Relaxed structures: Co2Ni3Si10

A uniaxial stress strained Co2Ni3Si10 along [0001]. Positive strain is tensile. Indices refer to the conventional cell of the ordered crystal (R-3m). On the cubic axes of the simpler crystal in which Co and Ni aren't told apart, [0001] is of the type <111>. The atoms and the rest of the lattice relaxed, so that the only stress is the imposed one.

Co2Ni3Si10 (R-3m), relaxed in PBEsol (VASP):
{"group": "R-3m", "cell": {"a": 3.774, "c": 46.308}, "sites": [["Co", "6c", 0, 0, 0.1], ["Ni", "3b", 0, 0, 0.5], ["Ni", "6c", 0, 0, 0.3002], ["Si", "6c", 0, 0, 0.0512], ["Si", "6c", 0, 0, 0.1492], ["Si", "6c", 0, 0, 0.2489], ["Si", "6c", 0, 0, 0.3503], ["Si", "6c", 0, 0, 0.4494]]}

Co2Ni3Si10 (R-3m), relaxed in LDA (SIESTA):
{"group": "R-3m", "cell": {"a": 3.753, "c": 46.025}, "sites": [["Co", "6c", 0, 0, 0.1], ["Ni", "3b", 0, 0, 0.5], ["Ni", "6c", 0, 0, 0.3002], ["Si", "6c", 0, 0, 0.0512], ["Si", "6c", 0, 0, 0.1493], ["Si", "6c", 0, 0, 0.2489], ["Si", "6c", 0, 0, 0.3503], ["Si", "6c", 0, 0, 0.4494]]}

Co2Ni3Si10 (R-3m), +0.5% uniaxial strain along [0001], relaxed in PBEsol (VASP):
{"group": "R-3m", "cell": {"a": 3.77, "c": 46.534}, "sites": [["Co", "6c", 0, 0, 0.0999], ["Ni", "3b", 0, 0, 0.5], ["Ni", "6c", 0, 0, 0.3002], ["Si", "6c", 0, 0, 0.0513], ["Si", "6c", 0, 0, 0.1491], ["Si", "6c", 0, 0, 0.249], ["Si", "6c", 0, 0, 0.3502], ["Si", "6c", 0, 0, 0.4495]]}

Co2Ni3Si10 (R-3m), +0.5% uniaxial strain along [0001], relaxed in LDA (SIESTA):
{"group": "R-3m", "cell": {"a": 3.748, "c": 46.263}, "sites": [["Co", "6c", 0, 0, 0.0999], ["Ni", "3b", 0, 0, 0.5], ["Ni", "6c", 0, 0, 0.3002], ["Si", "6c", 0, 0, 0.0513], ["Si", "6c", 0, 0, 0.1491], ["Si", "6c", 0, 0, 0.249], ["Si", "6c", 0, 0, 0.3502], ["Si", "6c", 0, 0, 0.4495]]}

Co2Ni3Si10 (R-3m), +1% uniaxial strain along [0001], relaxed in PBEsol (VASP):
{"group": "R-3m", "cell": {"a": 3.765, "c": 46.766}, "sites": [["Co", "6c", 0, 0, 0.0999], ["Ni", "3b", 0, 0, 0.5], ["Ni", "6c", 0, 0, 0.3002], ["Si", "6c", 0, 0, 0.0514], ["Si", "6c", 0, 0, 0.149], ["Si", "6c", 0, 0, 0.2491], ["Si", "6c", 0, 0, 0.3501], ["Si", "6c", 0, 0, 0.4496]]}

Co2Ni3Si10 (R-3m), +1% uniaxial strain along [0001], relaxed in LDA (SIESTA):
{"group": "R-3m", "cell": {"a": 3.743, "c": 46.493}, "sites": [["Co", "6c", 0, 0, 0.0999], ["Ni", "3b", 0, 0, 0.5], ["Ni", "6c", 0, 0, 0.3002], ["Si", "6c", 0, 0, 0.0514], ["Si", "6c", 0, 0, 0.149], ["Si", "6c", 0, 0, 0.2491], ["Si", "6c", 0, 0, 0.3501], ["Si", "6c", 0, 0, 0.4496]]}

Co2Ni3Si10 (R-3m), +1.5% uniaxial strain along [0001], relaxed in PBEsol (VASP):
{"group": "R-3m", "cell": {"a": 3.761, "c": 46.997}, "sites": [["Co", "6c", 0, 0, 0.0999], ["Ni", "3b", 0, 0, 0.5], ["Ni", "6c", 0, 0, 0.3002], ["Si", "6c", 0, 0, 0.0515], ["Si", "6c", 0, 0, 0.1489], ["Si", "6c", 0, 0, 0.2492], ["Si", "6c", 0, 0, 0.35], ["Si", "6c", 0, 0, 0.4497]]}

Co2Ni3Si10 (R-3m), +1.5% uniaxial strain along [0001], relaxed in LDA (SIESTA):
{"group": "R-3m", "cell": {"a": 3.739, "c": 46.723}, "sites": [["Co", "6c", 0, 0, 0.0999], ["Ni", "3b", 0, 0, 0.5], ["Ni", "6c", 0, 0, 0.3002], ["Si", "6c", 0, 0, 0.0515], ["Si", "6c", 0, 0, 0.1489], ["Si", "6c", 0, 0, 0.2492], ["Si", "6c", 0, 0, 0.3499], ["Si", "6c", 0, 0, 0.4497]]}

Co2Ni3Si10 (R-3m), +1.5% uniaxial strain along [0001], other dimensions held, relaxed in PBEsol (VASP):
{"group": "R-3m", "cell": {"a": 3.774, "c": 46.997}, "sites": [["Co", "6c", 0, 0, 0.0999], ["Ni", "3b", 0, 0, 0.5], ["Ni", "6c", 0, 0, 0.3002], ["Si", "6c", 0, 0, 0.0515], ["Si", "6c", 0, 0, 0.149], ["Si", "6c", 0, 0, 0.2491], ["Si", "6c", 0, 0, 0.35], ["Si", "6c", 0, 0, 0.4497]]}

Co2Ni3Si10 (R-3m), +1.5% uniaxial strain along [0001], other dimensions held, relaxed in LDA (SIESTA):
{"group": "R-3m", "cell": {"a": 3.753, "c": 46.723}, "sites": [["Co", "6c", 0, 0, 0.0999], ["Ni", "3b", 0, 0, 0.5], ["Ni", "6c", 0, 0, 0.3002], ["Si", "6c", 0, 0, 0.0514], ["Si", "6c", 0, 0, 0.149], ["Si", "6c", 0, 0, 0.2491], ["Si", "6c", 0, 0, 0.35], ["Si", "6c", 0, 0, 0.4497]]}
